TiWNi2Al4 (Pmm2)

This crystal was modelled from TiMoNi2Al4 (Pmm2; itself made from TiMoAl6 by substitution) by replacing Mo by W.

How was it computed?
We optimised the atoms and lattice with plane-wave r2SCAN in our DFT code, keeping the symmetry. For comparison we relaxed it with the hybrid HSE06 (our DFT code) and the machine-learned potential PET-OMat-S.

Computing times, on virtual CPUs of a shared AMD EPYC server
Method | k-points | One run
r2SCAN (our DFT code) | 12×8×4 | 90 s on 1 CPU
r2SCAN (VASP) | 12×8×4 | not given
r2SCAN (our DFT code, second run) | 12×8×4 | 62 s on 1 CPU
r2SCAN-L (VASP) | 12×8×4 | not given
HSE06 (our DFT code) | 10×7×3 | 2.3 min on 2 CPUs
PET-OMat-S | n/a | 1.4 s on 1 CPU
One run is the wall time to compute the 8-atom cell from scratch, at fixed geometry with those k-points, plus any analysis of its bands, orbitals and charges, which differs between methods.

The properties listed below are for a state with no moment on Ni. HSE06 tends to make a metal's bands too wide and its moments too large, so a GGA is often nearer to measurement. The density of states is a broadened average over interpolated bands, and can be 20% or more from the value at the Fermi level itself.

What does the calculation predict?
Property | r2SCAN | HSE06 | PET-OMat-S
Formation energy (eV/atom) | −0.304 | −0.299 | −0.298
Volume per atom (Å³) | 13.82 | 13.83 | 14.09
Density of states at E_F (states/eV per atom) | 0.59 | 0.41 | n/a

It has no band gap in r2SCAN, and the states at the Fermi level are mainly Ti d, Ni d and W d. It has none in HSE06 either. The force field EAM disagrees on the volume per atom, giving 15.91 Å³.

What is known of its stability?
At 0 K, PBEsol in our DFT code finds a vibration that is very soft or unstable.

Where are the atoms?
Orthorhombic, Pmm2 (No. 25), with a = 2.783 Å, b = 4.366 Å, c = 9.097 Å
Al 1d (1/2, 1/2, 0.948), 1b (0, 1/2, 0.219), 1c (1/2, 0, 0.754), 1c (1/2, 0, 0.294)
Ti 1d (1/2, 1/2, 0.500)
Ni 1a (0, 0, 0.526), 1b (0, 1/2, 0.725)
W 1a (0, 0, 0.034)